Relaxed structures: ThCo2P2

Films of ThCo2P2 with (100) faces were cut to different thicknesses. Each has the bulk's composition, and bare surfaces. The in-plane lattice was held at the bulk's, and all atoms relaxed.

ThCo2P2 (P4/nmm), spin-polarized, relaxed in PBEsol:
{"group": "P4/nmm", "origin": 2, "cell": {"a": 3.979, "c": 9.025}, "sites": [["Co", "2a", 0.25, 0.75, 0], ["Co", "2c", 0.25, 0.25, 0.3889], ["P", "2b", 0.25, 0.75, 0.5], ["P", "2c", 0.25, 0.25, 0.1307], ["Th", "2c", 0.25, 0.25, 0.7495]]}

The (100) surface of ThCo2P2 (P4/nmm), 4.0 Å film, spin-polarized, relaxed in PBEsol:
10
Lattice="3.9786 0 0 0 9.025 0 0 0 14.9885" pbc="T T F"
P 1.989 4.465 6.035
P 0 1.261 6.565
Th 0 6.621 6.596
Co 1.989 0.36 6.886
Co 0 3.817 6.884
Co 1.989 5.208 8.104
Co 0 8.665 8.102
Th 1.989 2.404 8.392
P 1.989 7.764 8.424
P 0 4.56 8.954

The (100) surface of ThCo2P2 (P4/nmm), 6.0 Å film, spin-polarized, relaxed in PBEsol:
15
Lattice="3.9786 0 0 0 9.025 0 0 0 16.9769" pbc="T T F"
P 1.989 4.551 6.325
P 0 1.075 6.546
Th 0 6.775 6.52
Co 0 3.531 6.593
Co 1.989 0.073 6.798
Th 1.989 2.313 8.488
P 0 4.567 8.488
Co 1.989 5.522 8.488
P 1.989 7.756 8.488
Co 0 8.922 8.488
Co 1.989 0.073 10.179
P 0 1.075 10.431
Co 0 3.531 10.384
Th 0 6.775 10.457
P 1.989 4.551 10.652

The (100) surface of ThCo2P2 (P4/nmm), 8.0 Å film, spin-polarized, relaxed in PBEsol:
20
Lattice="3.9786 0 0 0 9.025 0 0 0 18.9654" pbc="T T F"
P 1.989 4.57 6.293
P 0 0.999 6.534
Co 0 3.557 6.544
Th 0 6.789 6.603
Co 1.989 0.038 6.879
Th 1.989 2.324 8.354
P 0 4.55 8.477
Co 1.989 5.507 8.479
P 1.989 7.758 8.617
Co 0 8.964 8.568
P 0 1.267 10.349
Co 1.989 0.061 10.398
Co 0 3.518 10.487
P 1.989 4.475 10.488
Th 0 6.701 10.611
Co 0 8.987 12.086
Th 1.989 2.236 12.362
Co 1.989 5.468 12.421
P 1.989 8.026 12.431
P 0 4.455 12.672
